Relaxed structures: Ba4Ta2O9

In Ba4Ta2O9, one Ta atom in 4 was replaced by Ca or Sr. All runs used one cell of 30 atoms, in which the atoms and the lattice relaxed.

Ca substituting for Ta in Ba4Ta2O9 (P63/m), 1 in 4, spin-polarized, relaxed in r2SCAN:
30
Lattice="6.0706 0 0 -3.0353 5.2573 0 0 0 17.2247" pbc="T T T"
O 4.256 0.581 1.835
O 1.41 1.281 1.835
O 3.44 3.396 1.835
Ba 0 3.505 2.138
Ta 3.035 1.752 2.674
Ba 0 0 4.102
O 2.742 0.239 4.17
O 4.493 2.255 4.17
O 1.871 2.763 4.17
Ta 3.035 1.752 5.671
Ba 0 3.505 5.978
O 4.23 0.56 6.526
O 1.405 1.314 6.526
O 3.471 3.384 6.526
Ba 0 0 8.29
O -0.363 1.328 10.586
O 2.067 4.279 10.586
O -1.704 4.908 10.586
Ba 3.035 1.752 11.413
Ca 0 3.505 11.528
O 1.259 2.489 13.141
O -1.509 2.923 13.141
O 0.251 5.103 13.141
Ba 0 0 13.221
Ta 0 3.505 14.526
Ba 3.035 1.752 15.12
O -0.365 1.873 15.452
O 1.596 4.004 15.452
O -1.231 4.637 15.452
Ba 0 0 17.193

Ca substituting for Ta in Ba4Ta2O9 (P63/m), 1 in 4, spin-polarized, relaxed in PBEsol:
30
Lattice="6.0334 0 0 -3.0167 5.225 0 0 0 16.9949" pbc="T T T"
O 4.225 0.55 1.808
O 1.38 1.291 1.808
O 3.445 3.384 1.808
Ba 0 3.483 2.165
Ta 3.017 1.742 2.644
Ba 0 0 4.077
O 2.705 0.231 4.132
O 4.481 2.227 4.132
O 1.864 2.767 4.132
Ta 3.017 1.742 5.63
Ba 0 3.483 5.935
O 4.198 0.53 6.478
O 1.377 1.324 6.478
O 3.475 3.371 6.478
Ba 0 0 8.238
O -0.462 1.366 10.455
O 2.065 4.142 10.455
O -1.603 4.942 10.455
Ba 3.017 1.742 11.171
Ca 0 3.483 11.308
Ba 0 0 12.944
O 1.229 2.441 12.942
O -1.517 2.94 12.942
O 0.288 5.069 12.942
Ta 0 3.483 14.318
Ba 3.017 1.742 14.875
O -0.406 1.857 15.236
O 1.611 3.945 15.236
O -1.206 4.648 15.236
Ba 0 0 16.964

Ca substituting for Ta in Ba4Ta2O9 (P63/m), 1 in 4, spin-polarized, relaxed in r2SCAN+D3(BJ):
30
Lattice="6.0516 0 0 -3.0258 5.2409 0 0 0 17.139" pbc="T T T"
O 4.247 0.579 1.818
O 1.403 1.273 1.818
O 3.427 3.389 1.818
Ba 0 3.494 2.107
Ta 3.026 1.747 2.655
Ba 0 0 4.083
O 2.737 0.233 4.147
O 4.481 2.254 4.147
O 1.859 2.754 4.147
Ta 3.026 1.747 5.644
Ba 0 3.494 5.958
O 4.222 0.558 6.498
O 1.398 1.305 6.498
O 3.457 3.378 6.498
Ba 0 0 8.253
O -0.374 1.326 10.537
O 2.064 4.254 10.537
O -1.69 4.901 10.537
Ba 3.026 1.747 11.343
Ca 0 3.494 11.462
O 1.257 2.479 13.076
O -1.507 2.913 13.076
O 0.251 5.09 13.076
Ba 0 0 13.156
Ta 0 3.494 14.453
Ba 3.026 1.747 15.06
O -0.367 1.866 15.382
O 1.594 3.99 15.382
O -1.226 4.626 15.382
Ba 0 0 17.108

Sr substituting for Ta in Ba4Ta2O9 (P63/m), 1 in 4, spin-polarized, relaxed in r2SCAN:
30
Lattice="6.1102 0 0 -3.0551 5.2916 0 0 0 17.2077" pbc="T T T"
O 4.266 0.575 1.818
O 1.42 1.31 1.818
O 3.479 3.407 1.818
Ba 0 3.528 2.075
Ta 3.055 1.764 2.655
Ba 0 0 4.061
O 2.737 0.254 4.147
O 4.522 2.244 4.147
O 1.906 2.794 4.147
Ta 3.055 1.764 5.651
Ba 0 3.528 5.911
O 4.231 0.547 6.503
O 1.413 1.354 6.503
O 3.521 3.391 6.503
Ba 0 0 8.231
O -0.534 1.211 10.56
O 2.274 4.224 10.56
O -1.74 5.149 10.56
Sr 0 3.528 11.384
Ba 3.055 1.764 11.502
O 1.242 2.468 13.185
O -1.539 2.982 13.185
O 0.297 5.134 13.185
Ba 0 0 13.269
Ta 0 3.528 14.541
Ba 3.055 1.764 15.17
O -0.391 1.901 15.483
O 1.604 4.002 15.483
O -1.213 4.68 15.483
Ba 0 0 17.178

Sr substituting for Ta in Ba4Ta2O9 (P63/m), 1 in 4, spin-polarized, relaxed in PBEsol:
30
Lattice="6.0618 0 0 -3.0309 5.2497 0 0 0 17.0462" pbc="T T T"
O 4.234 0.547 1.807
O 1.387 1.31 1.807
O 3.472 3.393 1.807
Ba 0 3.5 2.119
Ta 3.031 1.75 2.637
Ba 0 0 4.038
O 2.701 0.242 4.124
O 4.502 2.218 4.124
O 1.89 2.79 4.124
Ta 3.031 1.75 5.623
Ba 0 3.5 5.882
O 4.193 0.518 6.473
O 1.383 1.359 6.473
O 3.516 3.372 6.473
Ba 0 0 8.189
O -0.566 1.217 10.472
O 2.26 4.151 10.472
O -1.694 5.131 10.472
Sr 0 3.5 11.24
Ba 3.031 1.75 11.338
O 1.227 2.432 13.033
O -1.539 2.971 13.033
O 0.311 5.097 13.033
Ba 0 0 13.087
Ta 0 3.5 14.389
Ba 3.031 1.75 14.977
O -0.414 1.875 15.319
O 1.614 3.954 15.319
O -1.201 4.671 15.319
Ba 0 0 17.012

Sr substituting for Ta in Ba4Ta2O9 (P63/m), 1 in 4, spin-polarized, relaxed in r2SCAN+D3(BJ):
30
Lattice="6.0932 0 0 -3.0466 5.2769 0 0 0 17.1081" pbc="T T T"
O 4.257 0.572 1.798
O 1.414 1.304 1.798
O 3.469 3.4 1.798
Ba 0 3.518 2.035
Ta 3.047 1.759 2.634
Ba 0 0 4.036
O 2.731 0.249 4.12
O 4.511 2.241 4.12
O 1.897 2.787 4.12
Ta 3.047 1.759 5.621
Ba 0 3.518 5.885
O 4.222 0.544 6.472
O 1.407 1.348 6.472
O 3.511 3.385 6.472
Ba 0 0 8.186
O -0.532 1.208 10.504
O 2.266 4.212 10.504
O -1.735 5.133 10.504
Sr 0 3.518 11.308
Ba 3.047 1.759 11.425
O 1.241 2.46 13.108
O -1.537 2.972 13.108
O 0.296 5.122 13.108
Ba 0 0 13.192
Ta 0 3.518 14.459
Ba 3.047 1.759 15.1
O -0.394 1.896 15.403
O 1.602 3.988 15.403
O -1.208 4.67 15.403
Ba 0 0 17.079
